Relaxed structures: Ag2Cd

Biaxial strain was applied to Ag2Cd in the (001) plane. Positive strain is tensile. Indices refer to the conventional cell of the ordered crystal (Immm). On the cubic axes of the simpler crystal in which Ag and Cd aren't told apart, (001) is of the type {110}. The atoms and the rest of the lattice relaxed, so that the only stress is the imposed one.

Ag2Cd (Immm), -2.4% biaxial strain in the (001) plane, relaxed in PBE (VASP):
{"group": "Immm", "cell": {"a": 2.975, "b": 4.042, "c": 9.257}, "sites": [["Ag", "4i", 0, 0, 0.1684], ["Cd", "2c", 0, 0, 0.5]]}

Ag2Cd (Immm), -1.2% biaxial strain in the (001) plane, relaxed in PBE (VASP):
{"group": "Immm", "cell": {"a": 3.011, "b": 4.092, "c": 9.095}, "sites": [["Ag", "4i", 0, 0, 0.1682], ["Cd", "2c", 0, 0, 0.5]]}

Ag2Cd (Immm), +1.2% biaxial strain in the (001) plane, relaxed in PBE (VASP):
{"group": "Immm", "cell": {"a": 3.084, "b": 4.192, "c": 8.867}, "sites": [["Ag", "4i", 0, 0, 0.1678], ["Cd", "2c", 0, 0, 0.5]]}

Ag2Cd (Immm), +2.4% biaxial strain in the (001) plane, relaxed in PBE (VASP):
{"group": "Immm", "cell": {"a": 3.121, "b": 4.241, "c": 8.786}, "sites": [["Ag", "4i", 0, 0, 0.1676], ["Cd", "2c", 0, 0, 0.5]]}

Ag2Cd (Immm), +2.4% biaxial strain in the (001) plane, other dimensions held, relaxed in PBE (VASP):
{"group": "Immm", "cell": {"a": 3.121, "b": 4.241, "c": 8.971}, "sites": [["Ag", "4i", 0, 0, 0.1679], ["Cd", "2c", 0, 0, 0.5]]}
